Relaxed structures: InGaAl2O6

One point defect at a time was put into InGaAl2O6: In-on-Ga antisite; Al-on-In antisite. The perfect cell has 40 atoms. Its lattice was held, and the atoms relaxed.

A neutral In-on-Ga antisite in InGaAl2O6 (R3), 40-atom cell, relaxed in PBEsol (VASP):
{"group": "R3", "cell": {"a": 10.016, "c": 13.565}, "sites": [["Al", "3a", 0, 0, 0.1534], ["Al", "3a", 0, 0, 0.8504], ["Al", "9b", 0.0029, 0.5004, 0.8466], ["Al", "9b", 0.166, 0.334, 0.4864], ["Ga", "9b", 0.1664, 0.3339, 0.9725], ["In", "3a", 0, 0, 0.3649], ["In", "3a", 0, 0, 0.6371], ["In", "9b", 0.1681, 0.8303, 0.6994], ["O", "9b", 0.0039, 0.659, 0.2454], ["O", "9b", 0.0106, 0.1928, 0.5749], ["O", "9b", 0.0313, 0.3542, 0.0843], ["O", "9b", 0.0338, 0.8566, 0.0873], ["O", "9b", 0.1469, 0.6776, 0.089], ["O", "9b", 0.1551, 0.0005, 0.2427], ["O", "9b", 0.1578, 0.1403, 0.7584], ["O", "9b", 0.1691, 0.4926, 0.5778]]}

A neutral Al-on-In antisite in InGaAl2O6 (R3), 40-atom cell, relaxed in PBEsol (VASP):
{"group": "R3", "cell": {"a": 10.016, "c": 13.565}, "sites": [["Al", "3a", 0, 0, 0.1542], ["Al", "3a", 0, 0, 0.356], ["Al", "3a", 0, 0, 0.8488], ["Al", "9b", 0.0062, 0.503, 0.1505], ["Al", "9b", 0.1664, 0.3348, 0.1817], ["Ga", "3a", 0, 0, 0.6396], ["Ga", "9b", 0.1687, 0.8295, 0.9739], ["In", "9b", 0.1664, 0.3334, 0.6978], ["O", "9b", 0.004, 0.6572, 0.2414], ["O", "9b", 0.0056, 0.152, 0.2499], ["O", "9b", 0.0095, 0.1784, 0.5784], ["O", "9b", 0.0304, 0.3508, 0.0895], ["O", "9b", 0.0322, 0.8515, 0.0891], ["O", "9b", 0.1585, 0.1354, 0.754], ["O", "9b", 0.1652, 0.4903, 0.578], ["O", "9b", 0.1657, 0.6764, 0.083]]}
